Relaxed structures: Ga3N2P

In Ga3N2P, every Ga atom was replaced by Al or In. Each began in the structure of Ga3N2P, and the atoms and the lattice relaxed within its symmetry.

Al3N2P (P3m1), relaxed in PBEsol (VASP):
{"group": "P3m1", "cell": {"a": 3.328, "c": 16.573}, "sites": [["Al", "1a", 0, 0, 0.3236], ["Al", "1a", 0, 0, 0.6782], ["Al", "1a", 0, 0, 0.9669], ["Al", "1c", "2/3", "1/3", 0.1782], ["Al", "1c", "2/3", "1/3", 0.5333], ["Al", "1c", "2/3", "1/3", 0.8226], ["N", "1a", 0, 0, 0.7927], ["N", "1c", "2/3", "1/3", 0.293], ["N", "1c", "2/3", "1/3", 0.6483], ["N", "1c", "2/3", "1/3", 0.9372], ["P", "1a", 0, 0, 0.11], ["P", "1a", 0, 0, 0.4661]]}

In3N2P (P3m1), relaxed in PBEsol (VASP):
{"group": "P3m1", "cell": {"a": 3.71, "c": 18.538}, "sites": [["In", "1a", 0, 0, 0.326], ["In", "1a", 0, 0, 0.6761], ["In", "1a", 0, 0, 0.9738], ["In", "1c", "2/3", "1/3", 0.176], ["In", "1c", "2/3", "1/3", 0.5268], ["In", "1c", "2/3", "1/3", 0.8247], ["N", "1a", 0, 0, 0.793], ["N", "1c", "2/3", "1/3", 0.2925], ["N", "1c", "2/3", "1/3", 0.6433], ["N", "1c", "2/3", "1/3", 0.9419], ["P", "1a", 0, 0, 0.1123], ["P", "1a", 0, 0, 0.4635]]}

Al3N2P (P3m1), held on the lattice of Ga3N2P, relaxed in PBEsol (VASP):
{"group": "P3m1", "cell": {"a": 3.384, "c": 16.921}, "sites": [["Al", "1a", 0, 0, 0.3237], ["Al", "1a", 0, 0, 0.6784], ["Al", "1a", 0, 0, 0.9675], ["Al", "1c", "2/3", "1/3", 0.1781], ["Al", "1c", "2/3", "1/3", 0.533], ["Al", "1c", "2/3", "1/3", 0.823], ["N", "1a", 0, 0, 0.792], ["N", "1c", "2/3", "1/3", 0.2922], ["N", "1c", "2/3", "1/3", 0.6473], ["N", "1c", "2/3", "1/3", 0.9367], ["P", "1a", 0, 0, 0.1111], ["P", "1a", 0, 0, 0.4668]]}
